Relaxed structures: BaPdS2

In BaPdS2, one S atom in 16 was replaced by O, Se or Sb. All runs used one cell of 32 atoms, in which the atoms and the lattice relaxed.

O substituting for S in BaPdS2 (Cmcm), 1 in 16, relaxed in r2SCAN (VASP):
32
Lattice="-6.8032 -0.0542 -5.6752 6.8032 0.0542 -5.6752 -0.0866 -10.5675 5.6752" pbc="T T T"
Pd 0.018 -0.014 -8.467
Ba -0.081 -6.854 -7.094
S -1.842 -4.286 -7.094
S 1.741 -4.255 -7.094
Ba -3.431 -1.628 -7.094
Ba 3.101 -1.391 -7.094
Pd -0.111 -10.525 -5.669
Pd -3.43 -5.316 -5.675
Pd 0.018 -0.014 -5.721
S -5.189 -0.992 -4.266
S -1.568 -0.988 -4.298
S -1.811 -6.281 -4.25
S 1.759 -6.3 -4.243
Ba -0.012 -3.696 -4.161
S 1.614 -0.938 -4.247
S 5.235 -0.933 -4.214
Pd -3.441 -5.31 -2.839
Pd 3.373 -5.261 -2.838
O 1.286 -9.785 -1.419
S -5.309 -9.586 -1.419
S -1.71 -9.545 -1.419
S 5.042 -9.496 -1.419
Ba 0.256 -7.151 -1.419
S -1.86 -4.309 -1.419
S 1.746 -4.283 -1.419
Pd -3.441 -5.31 0.001
Ba -3.386 -8.971 1.303
Ba -0.012 -3.696 1.324
S -1.811 -6.281 1.412
S 1.759 -6.3 1.406
Ba 3.417 -8.917 1.534
Pd -0.111 -10.525 2.831

O substituting for S in BaPdS2 (Cmcm), 1 in 16, relaxed in PBEsol (VASP):
32
Lattice="-6.6696 -0.0521 -5.6033 6.6696 0.0521 -5.6033 -0.0825 -10.449 5.6033" pbc="T T T"
Pd 0.025 -0.012 -8.362
Ba -0.074 -6.778 -7.004
S -1.788 -4.234 -7.004
S 1.691 -4.197 -7.004
Ba -3.365 -1.611 -7.004
Ba 3.04 -1.374 -7.004
Pd -0.109 -10.404 -5.598
Pd -3.363 -5.258 -5.602
Pd 0.025 -0.012 -5.646
S -1.551 -0.981 -4.25
S -1.759 -6.218 -4.193
S 1.706 -6.233 -4.193
S -5.073 -0.994 -4.221
S 1.597 -0.941 -4.184
S 5.118 -0.929 -4.155
Ba -0.012 -3.654 -4.107
Pd -3.376 -5.252 -2.802
Pd 3.307 -5.206 -2.803
O 1.291 -9.659 -1.401
S -5.183 -9.471 -1.401
S -1.685 -9.438 -1.401
S 4.933 -9.379 -1.401
Ba 0.253 -7.065 -1.401
S -1.805 -4.256 -1.401
S 1.695 -4.234 -1.401
Pd -3.376 -5.252 0.001
Ba -3.321 -8.87 1.288
Ba -0.012 -3.654 1.305
S -1.759 -6.218 1.392
S 1.706 -6.233 1.392
Ba 3.348 -8.818 1.514
Pd -0.109 -10.404 2.796

Se substituting for S in BaPdS2 (Cmcm), 1 in 16, relaxed in r2SCAN (VASP):
32
Lattice="-6.845 0.0129 -5.6645 6.845 -0.0129 -5.6645 0.0207 -10.7297 5.6645" pbc="T T T"
Pd -0.026 -0.018 -8.506
Ba 0.014 -6.988 -7.081
S -1.803 -4.352 -7.081
S 1.824 -4.351 -7.081
Ba -3.427 -1.632 -7.081
Ba 3.468 -1.638 -7.081
Pd 3.435 -5.362 -5.667
Pd -0.026 -0.018 -5.655
S 1.828 -6.383 -4.26
Ba 0.011 -3.744 -4.265
S 1.603 -1.018 -4.254
S 5.219 -1.046 -4.264
S -1.799 -6.372 -4.244
S -5.242 -1.005 -4.243
S -1.626 -1.033 -4.233
Pd 3.432 -5.377 -2.834
Pd -3.41 -5.349 -2.83
Pd -0.003 -0.008 -2.831
S -5.215 -9.711 -1.416
S -1.596 -9.73 -1.416
S 5.266 -9.728 -1.416
Se 1.701 -9.634 -1.416
Ba -0.052 -6.935 -1.416
S 1.821 -4.368 -1.416
S -1.798 -4.323 -1.416
Pd 3.432 -5.377 0.002
Pd -0.003 -0.008 -0.002
Ba -3.389 -9.105 1.352
S -1.799 -6.372 1.412
S 1.828 -6.383 1.428
Ba 0.011 -3.744 1.433
Ba 3.456 -9.117 1.481

Se substituting for S in BaPdS2 (Cmcm), 1 in 16, relaxed in PBEsol (VASP):
32
Lattice="-6.7099 0.0132 -5.5923 6.7099 -0.0132 -5.5923 0.0211 -10.604 5.5923" pbc="T T T"
Pd -0.029 -0.019 -8.397
Ba 0.011 -6.906 -6.99
S -1.75 -4.292 -6.99
S 1.772 -4.296 -6.99
Ba -3.357 -1.611 -6.99
Ba 3.399 -1.62 -6.99
Pd -0.029 -0.019 -5.584
S -1.746 -6.303 -4.192
S 1.777 -6.318 -4.204
Ba 0.013 -3.701 -4.21
S -5.122 -0.996 -4.185
S -1.612 -1.03 -4.177
S 1.588 -1.009 -4.203
S 5.098 -1.044 -4.211
Pd -3.342 -5.287 -2.795
Pd 3.365 -5.314 -2.797
Pd -0.004 -0.009 -2.795
S -5.097 -9.59 -1.398
S -1.58 -9.606 -1.398
S 5.142 -9.61 -1.398
Se 1.689 -9.513 -1.398
Ba -0.05 -6.851 -1.398
S -1.747 -4.265 -1.398
S 1.769 -4.307 -1.398
Pd -3.342 -5.287 -0.002
Pd 3.365 -5.314 0.001
Pd -0.004 -0.009 -0.001
Ba -3.318 -8.998 1.326
S -1.746 -6.303 1.396
S 1.777 -6.318 1.408
Ba 0.013 -3.701 1.414
Ba 3.392 -9.012 1.47

Sb substituting for S in BaPdS2 (Cmcm), 1 in 16, spin-polarized, relaxed in r2SCAN (VASP):
32
Lattice="-6.835 0.0507 -5.6924 6.835 -0.0507 -5.6924 0.0845 -10.8143 5.6924" pbc="T T T"
Pd -0.036 -0.063 -8.58
Ba 0.014 -7.064 -7.115
S -1.753 -4.369 -7.115
S 1.849 -4.447 -7.115
Ba 3.559 -1.769 -7.115
Ba -3.342 -1.616 -7.115
Pd -3.364 -5.375 -5.692
Pd -0.036 -0.063 -5.651
Pd 6.769 -0.075 -5.699
S 5.132 -1.181 -4.357
S 1.88 -6.452 -4.27
S -1.75 -6.382 -4.269
Ba 0.06 -3.747 -4.325
S -5.243 -0.931 -4.31
S -1.703 -1.13 -4.182
S 1.592 -0.981 -4.228
Pd -3.37 -5.384 -2.846
Pd 3.471 -5.426 -2.847
Pd -0.066 -0.025 -2.84
S -5.2 -9.767 -1.423
S 5.238 -9.838 -1.423
S -1.463 -9.739 -1.423
Sb 1.749 -9.664 -1.423
Ba -0.074 -6.834 -1.423
S 1.877 -4.384 -1.423
S -1.767 -4.343 -1.423
Pd -3.37 -5.384 -0.001
Ba -3.248 -9.168 1.211
S 1.88 -6.452 1.424
S -1.75 -6.382 1.423
Ba 0.06 -3.747 1.479
Ba 3.587 -9.219 1.635

Sb substituting for S in BaPdS2 (Cmcm), 1 in 16, spin-polarized, relaxed in PBEsol (VASP):
32
Lattice="-6.663 0.0513 -5.6215 6.663 -0.0513 -5.6215 0.084 -10.7093 5.6215" pbc="T T T"
Pd -0.008 -0.093 -8.472
Ba -0.013 -6.988 -7.027
S 1.775 -4.405 -7.027
S -1.691 -4.311 -7.027
Ba 3.449 -1.758 -7.027
Ba -3.253 -1.588 -7.027
Pd -3.279 -5.321 -5.621
Pd -0.008 -0.093 -5.582
Pd 6.572 -0.07 -5.631
Ba 0.061 -3.714 -4.264
S 4.985 -1.179 -4.285
S -5.086 -0.931 -4.298
S 1.814 -6.405 -4.215
S -1.685 -6.328 -4.216
S -1.678 -1.127 -4.147
S 1.577 -0.982 -4.134
Pd 3.384 -5.372 -2.811
Pd -3.285 -5.331 -2.81
Pd -0.091 -0.019 -2.802
S 5.043 -9.732 -1.405
S -5.072 -9.649 -1.405
S -1.391 -9.644 -1.405
Sb 1.77 -9.535 -1.405
Ba -0.056 -6.761 -1.405
S -1.704 -4.286 -1.405
S 1.816 -4.321 -1.405
Pd -3.285 -5.331 -0.001
Ba -3.169 -9.079 1.168
S 1.814 -6.405 1.404
S -1.685 -6.328 1.405
Ba 0.061 -3.714 1.454
Ba 3.494 -9.13 1.643
